Ir2RhAl3 (P4/mmm)

The starting structure is that of IrAl (Pm-3m), with 1/3 of the Ir replaced by Rh in one ordered arrangement.

Method
We optimised the atoms and lattice with plane-wave PBE in VASP, keeping the symmetry. For comparison we relaxed it with the machine-learned potential PET-OMat-S.

Computing times, on virtual CPUs of a shared server
Method | k-points | One run
PBE (VASP) | 12×12×4 | 61 s on 1 CPU
r2SCAN (VASP) | 12×12×4 | 3.2 min on 1 CPU
PET-OMat-S | n/a | under 1 s on 1 CPU
One run is the wall time to compute the 6-atom cell from scratch, at fixed geometry with those k-points, plus any analysis of its bands, orbitals and charges, which differs between methods.

The plasma energy is the unscreened one, from the bands' slopes on the Fermi surface, which was sampled on a fine grid of its own, and not on the k-mesh. It is not the plasmon's energy, which is shifted by transitions between bands. Among metals that have been measured, Drude fits to optical data mostly come within 10% of such values for simple and noble metals. They are up to about 40% lower for transition metals and their compounds, and lower still for strongly correlated ones. The mean over directions is a root mean square. Spin-orbit coupling can matter with Ir: in tests on metals with 5d elements, it lowered the plasma energy by 5% typically and 17% at most. The product ρλ of resistivity and mean free path follows from the Fermi surface alone, which was sampled on a fine grid of its own, and not on the k-mesh. It assumes one mean free path λ for all electrons, and gives neither ρ nor λ by itself. The smaller it is, the less resistivity a thin film's or wire's surfaces add. As a guide to real films it is rough: among metals that have been measured, fits to resistivity against thickness match it for some, and are larger for most, at times tenfold. The mean over directions is a harmonic one. Spin-orbit coupling can matter with Ir: in tests on W and Pt, it raised ρλ by 10 to 25%.

Properties
Formation energy (eV/atom): PBE gives −0.991, PET-OMat-S gives −1.000
Volume per atom (Å³): PBE gives 13.65, PET-OMat-S gives 13.63
Drude plasma energy (mean over directions), in eV: PBE gives 4.28
Resistivity times mean free path, ρλ (mean over directions), in 10⁻¹⁶ Ω m²: PBE gives 21.8

It has no band gap in PBE, and the states at the Fermi level are mainly Ir d and Rh d.

Stability
At 0 K, PBE finds no imaginary vibration at the zone centre.

Structure
Tetragonal, P4/mmm (No. 123), with a = 3.010 Å, c = 9.035 Å
Al 2g (0, 0, 0.336), 1a (0, 0, 0)
Rh 1d (1/2, 1/2, 1/2)
Ir 2h (1/2, 1/2, 0.167)